Relaxed structures: CoCu

In CoCu, every Co atom was replaced by Ru or Ir. Each began in the structure of CoCu, and the atoms and the lattice relaxed within its symmetry.

CoCu (P-6m2), spin-polarized, relaxed in PBEsol (VASP):
{"group": "P-6m2", "cell": {"a": 2.457, "c": 4.169}, "sites": [["Co", "1a", 0, 0, 0], ["Cu", "1d", "1/3", "2/3", 0.5]]}

CoCu (P-6m2), spin-polarized, relaxed in BLYP (Quantum ESPRESSO):
{"group": "P-6m2", "cell": {"a": 2.533, "c": 4.351}, "sites": [["Co", "1a", 0, 0, 0], ["Cu", "1d", "1/3", "2/3", 0.5]]}

RuCu (P-6m2), relaxed in PBEsol (VASP):
{"group": "P-6m2", "cell": {"a": 2.606, "c": 4.302}, "sites": [["Cu", "1d", "1/3", "2/3", 0.5], ["Ru", "1a", 0, 0, 0]]}

RuCu (P-6m2), relaxed in BLYP (Quantum ESPRESSO):
{"group": "P-6m2", "cell": {"a": 2.679, "c": 4.455}, "sites": [["Cu", "1d", "1/3", "2/3", 0.5], ["Ru", "1a", 0, 0, 0]]}

IrCu (P-6m2), relaxed in BLYP (Quantum ESPRESSO):
{"group": "P-6m2", "cell": {"a": 2.725, "c": 4.421}, "sites": [["Cu", "1d", "1/3", "2/3", 0.5], ["Ir", "1a", 0, 0, 0]]}

IrCu (P-6m2), held on the lattice of CoCu, relaxed in PBEsol (VASP):
{"group": "P-6m2", "cell": {"a": 2.457, "c": 4.169}, "sites": [["Cu", "1d", "1/3", "2/3", 0.5], ["Ir", "1a", 0, 0, 0]]}

IrCu (P-6m2), held on the lattice of CoCu, relaxed in BLYP (Quantum ESPRESSO):
{"group": "P-6m2", "cell": {"a": 2.533, "c": 4.351}, "sites": [["Cu", "1d", "1/3", "2/3", 0.5], ["Ir", "1a", 0, 0, 0]]}
